Relaxed structures: Y3Au3Ag3Al2Ga

A uniaxial stress strained Y3Au3Ag3Al2Ga along [001]. Positive strain is tensile. The atoms and the rest of the lattice relaxed, so that the only stress is the imposed one.

Y3Au3Ag3Al2Ga (Imm2), relaxed in PBEsol (our DFT code):
{"group": "Imm2", "cell": {"a": 4.748, "b": 14.276, "c": 6.752}, "sites": [["Ag", "2a", 0, 0, 0.7342], ["Ag", "4d", 0, 0.328, 0.7587], ["Al", "4d", 0, 0.1702, 0.5002], ["Au", "2a", 0, 0, 0.2723], ["Au", "4d", 0, 0.3236, 0.2379], ["Ga", "2b", 0, 0.5, 0.5], ["Y", "2b", 0, 0.5, 0.004], ["Y", "4d", 0, 0.1579, 0.9979]]}

Y3Au3Ag3Al2Ga (Imm2), relaxed in MS-PBEl (VASP) (doubtful: the cells may differ in a second way, such as a distortion that only some of them made, so their differences needn't come from the stated change):
{"group": "Imm2", "cell": {"a": 4.773, "b": 14.428, "c": 6.82}, "sites": [["Ag", "2b", 0, 0.5, 0.2697], ["Ag", "4d", 0, 0.1748, 0.236], ["Al", "4d", 0, 0.3289, 0.4993], ["Au", "2b", 0, 0.5, 0.7253], ["Au", "4d", 0, 0.1777, 0.7651], ["Ga", "2a", 0, 0, 0.5046], ["Y", "2a", 0, 0, 0.9976], ["Y", "4d", 0, 0.3442, 0.0009]]}

Y3Au3Ag3Al2Ga (Imm2), relaxed in HSE03 (our DFT code):
{"group": "Imm2", "cell": {"a": 4.81, "b": 14.432, "c": 6.827}, "sites": [["Ag", "2b", 0, 0.5, 0.2646], ["Ag", "4d", 0, 0.1715, 0.2429], ["Al", "4d", 0, 0.3303, 0.4998], ["Au", "2b", 0, 0.5, 0.7287], ["Au", "4d", 0, 0.1758, 0.7605], ["Ga", "2a", 0, 0, 0.5001], ["Y", "2a", 0, 0, 0.9963], ["Y", "4d", 0, 0.341, 0.0019]]}

Y3Au3Ag3Al2Ga (Imm2), relaxed in vdW-DF-cx (SIESTA):
{"group": "Imm2", "cell": {"a": 4.76, "b": 14.317, "c": 6.777}, "sites": [["Ag", "2a", 0, 0, 0.7371], ["Ag", "4d", 0, 0.3291, 0.7574], ["Al", "4d", 0, 0.1695, 0.5003], ["Au", "2a", 0, 0, 0.2693], ["Au", "4d", 0, 0.3252, 0.2393], ["Ga", "2b", 0, 0.5, 0.4997], ["Y", "2b", 0, 0.5, 0.0037], ["Y", "4d", 0, 0.1591, 0.9981]]}

Y3Au3Ag3Al2Ga (Imm2), +1.2% uniaxial strain along [001], relaxed in PBEsol (our DFT code):
{"group": "Imm2", "cell": {"a": 4.725, "b": 14.2, "c": 6.833}, "sites": [["Ag", "2b", 0, 0.5, 0.2658], ["Ag", "4d", 0, 0.1719, 0.2415], ["Al", "4d", 0, 0.3297, 0.4997], ["Au", "2b", 0, 0.5, 0.7275], ["Au", "4d", 0, 0.1765, 0.762], ["Ga", "2a", 0, 0, 0.5003], ["Y", "2a", 0, 0, 0.9959], ["Y", "4d", 0, 0.3422, 0.0021]]}

Y3Au3Ag3Al2Ga (Imm2), +1.2% uniaxial strain along [001], relaxed in r2SCAN (our DFT code):
{"group": "Imm2", "cell": {"a": 4.762, "b": 14.331, "c": 6.894}, "sites": [["Ag", "2a", 0, 0, 0.7336], ["Ag", "4d", 0, 0.3278, 0.7592], ["Al", "4d", 0, 0.1705, 0.5004], ["Au", "2a", 0, 0, 0.2749], ["Au", "4d", 0, 0.3219, 0.2362], ["Ga", "2b", 0, 0.5, 0.5], ["Y", "2b", 0, 0.5, 0.0052], ["Y", "4d", 0, 0.157, 0.9973]]}

Y3Au3Ag3Al2Ga (Imm2), +1.2% uniaxial strain along [001], relaxed in HSE06 (our DFT code):
{"group": "Imm2", "cell": {"a": 4.782, "b": 14.351, "c": 6.9}, "sites": [["Ag", "2a", 0, 0, 0.7357], ["Ag", "4d", 0, 0.3286, 0.7572], ["Al", "4d", 0, 0.1698, 0.5003], ["Au", "2a", 0, 0, 0.271], ["Au", "4d", 0, 0.3244, 0.2395], ["Ga", "2b", 0, 0.5, 0.4995], ["Y", "2b", 0, 0.5, 0.0035], ["Y", "4d", 0, 0.1591, 0.9982]]}

Y3Au3Ag3Al2Ga (Imm2), +2.4% uniaxial strain along [001], relaxed in PBEsol (our DFT code):
{"group": "Imm2", "cell": {"a": 4.701, "b": 14.127, "c": 6.914}, "sites": [["Ag", "2b", 0, 0.5, 0.2656], ["Ag", "4d", 0, 0.1718, 0.2416], ["Al", "4d", 0, 0.3297, 0.4995], ["Au", "2b", 0, 0.5, 0.7277], ["Au", "4d", 0, 0.1766, 0.7619], ["Ga", "2a", 0, 0, 0.5005], ["Y", "2a", 0, 0, 0.9959], ["Y", "4d", 0, 0.3422, 0.0021]]}

Y3Au3Ag3Al2Ga (Imm2), +2.4% uniaxial strain along [001], relaxed in r2SCAN (our DFT code):
{"group": "Imm2", "cell": {"a": 4.739, "b": 14.257, "c": 6.976}, "sites": [["Ag", "2a", 0, 0, 0.7339], ["Ag", "4d", 0, 0.3279, 0.7591], ["Al", "4d", 0, 0.1706, 0.5006], ["Au", "2a", 0, 0, 0.2747], ["Au", "4d", 0, 0.3219, 0.2363], ["Ga", "2b", 0, 0.5, 0.4996], ["Y", "2b", 0, 0.5, 0.0051], ["Y", "4d", 0, 0.157, 0.9973]]}

Y3Au3Ag3Al2Ga (Imm2), +2.4% uniaxial strain along [001], relaxed in HSE06 (our DFT code):
{"group": "Imm2", "cell": {"a": 4.757, "b": 14.283, "c": 6.982}, "sites": [["Ag", "2a", 0, 0, 0.7361], ["Ag", "4d", 0, 0.3286, 0.7573], ["Al", "4d", 0, 0.1699, 0.5004], ["Au", "2a", 0, 0, 0.2708], ["Au", "4d", 0, 0.3244, 0.2393], ["Ga", "2b", 0, 0.5, 0.4993], ["Y", "2b", 0, 0.5, 0.0034], ["Y", "4d", 0, 0.1591, 0.9983]]}

Y3Au3Ag3Al2Ga (Imm2), +3.6% uniaxial strain along [001], relaxed in PBEsol (our DFT code):
{"group": "Imm2", "cell": {"a": 4.677, "b": 14.054, "c": 6.995}, "sites": [["Ag", "2a", 0, 0, 0.735], ["Ag", "4d", 0, 0.3283, 0.7582], ["Al", "4d", 0, 0.1703, 0.5006], ["Au", "2a", 0, 0, 0.2717], ["Au", "4d", 0, 0.3235, 0.2383], ["Ga", "2b", 0, 0.5, 0.4992], ["Y", "2b", 0, 0.5, 0.0039], ["Y", "4d", 0, 0.1578, 0.998]]}

Y3Au3Ag3Al2Ga (Imm2), +3.6% uniaxial strain along [001], relaxed in MS-PBEl (VASP) (doubtful: the cells may differ in a second way, such as a distortion that only some of them made, so their differences needn't come from the stated change):
{"group": "Imm2", "cell": {"a": 4.701, "b": 14.234, "c": 7.063}, "sites": [["Ag", "2a", 0, 0, 0.731], ["Ag", "4d", 0, 0.3264, 0.7608], ["Al", "4d", 0, 0.1709, 0.4997], ["Au", "2a", 0, 0, 0.2729], ["Au", "4d", 0, 0.3214, 0.2324], ["Ga", "2b", 0, 0.5, 0.5137], ["Y", "2b", 0, 0.5, 0.0042], ["Y", "4d", 0, 0.1559, 0.9962]]}

Y3Au3Ag3Al2Ga (Imm2), +3.6% uniaxial strain along [001], relaxed in r2SCAN (our DFT code):
{"group": "Imm2", "cell": {"a": 4.715, "b": 14.182, "c": 7.058}, "sites": [["Ag", "2a", 0, 0, 0.7344], ["Ag", "4d", 0, 0.328, 0.7589], ["Al", "4d", 0, 0.1706, 0.5007], ["Au", "2a", 0, 0, 0.2741], ["Au", "4d", 0, 0.322, 0.2366], ["Ga", "2b", 0, 0.5, 0.4992], ["Y", "2b", 0, 0.5, 0.005], ["Y", "4d", 0, 0.157, 0.9974]]}

Y3Au3Ag3Al2Ga (Imm2), +3.6% uniaxial strain along [001], relaxed in HSE03 (our DFT code):
{"group": "Imm2", "cell": {"a": 4.738, "b": 14.223, "c": 7.07}, "sites": [["Ag", "2a", 0, 0, 0.7362], ["Ag", "4d", 0, 0.3286, 0.7571], ["Al", "4d", 0, 0.1699, 0.5005], ["Au", "2a", 0, 0, 0.271], ["Au", "4d", 0, 0.3241, 0.2392], ["Ga", "2b", 0, 0.5, 0.4991], ["Y", "2b", 0, 0.5, 0.0036], ["Y", "4d", 0, 0.1588, 0.9982]]}

Y3Au3Ag3Al2Ga (Imm2), +3.6% uniaxial strain along [001], relaxed in HSE06 (our DFT code):
{"group": "Imm2", "cell": {"a": 4.734, "b": 14.213, "c": 7.064}, "sites": [["Ag", "2b", 0, 0.5, 0.2635], ["Ag", "4d", 0, 0.1713, 0.2428], ["Al", "4d", 0, 0.3301, 0.4995], ["Au", "2b", 0, 0.5, 0.7296], ["Au", "4d", 0, 0.1756, 0.7606], ["Ga", "2a", 0, 0, 0.5009], ["Y", "2a", 0, 0, 0.9966], ["Y", "4d", 0, 0.341, 0.0017]]}

Y3Au3Ag3Al2Ga (Imm2), +3.6% uniaxial strain along [001], relaxed in vdW-DF-cx (SIESTA):
{"group": "Imm2", "cell": {"a": 4.691, "b": 14.09, "c": 7.022}, "sites": [["Ag", "2a", 0, 0, 0.7361], ["Ag", "4d", 0, 0.3292, 0.7577], ["Al", "4d", 0, 0.17, 0.5006], ["Au", "2a", 0, 0, 0.2697], ["Au", "4d", 0, 0.3251, 0.2391], ["Ga", "2b", 0, 0.5, 0.4996], ["Y", "2b", 0, 0.5, 0.0035], ["Y", "4d", 0, 0.1586, 0.9982]]}

Y3Au3Ag3Al2Ga (Imm2), +3.6% uniaxial strain along [001], other dimensions held, relaxed in PBEsol (our DFT code):
{"group": "Imm2", "cell": {"a": 4.749, "b": 14.275, "c": 6.995}, "sites": [["Ag", "2b", 0, 0.5, 0.2671], ["Ag", "4d", 0, 0.1727, 0.2405], ["Al", "4d", 0, 0.3293, 0.4995], ["Au", "2b", 0, 0.5, 0.7255], ["Au", "4d", 0, 0.1779, 0.7634], ["Ga", "2a", 0, 0, 0.5004], ["Y", "2a", 0, 0, 0.9957], ["Y", "4d", 0, 0.3431, 0.0022]]}

Y3Au3Ag3Al2Ga (Imm2), +3.6% uniaxial strain along [001], other dimensions held, relaxed in r2SCAN (our DFT code):
{"group": "Imm2", "cell": {"a": 4.786, "b": 14.404, "c": 7.058}, "sites": [["Ag", "2a", 0, 0, 0.7324], ["Ag", "4d", 0, 0.327, 0.7602], ["Al", "4d", 0, 0.171, 0.5007], ["Au", "2a", 0, 0, 0.2771], ["Au", "4d", 0, 0.3204, 0.2347], ["Ga", "2b", 0, 0.5, 0.4997], ["Y", "2b", 0, 0.5, 0.0055], ["Y", "4d", 0, 0.156, 0.9971]]}

Y3Au3Ag3Al2Ga (Imm2), +3.6% uniaxial strain along [001], other dimensions held, relaxed in HSE06 (our DFT code):
{"group": "Imm2", "cell": {"a": 4.806, "b": 14.421, "c": 7.064}, "sites": [["Ag", "2a", 0, 0, 0.7346], ["Ag", "4d", 0, 0.328, 0.7579], ["Al", "4d", 0, 0.1702, 0.5004], ["Au", "2a", 0, 0, 0.2732], ["Au", "4d", 0, 0.3232, 0.2382], ["Ga", "2b", 0, 0.5, 0.4993], ["Y", "2b", 0, 0.5, 0.0037], ["Y", "4d", 0, 0.1583, 0.9981]]}
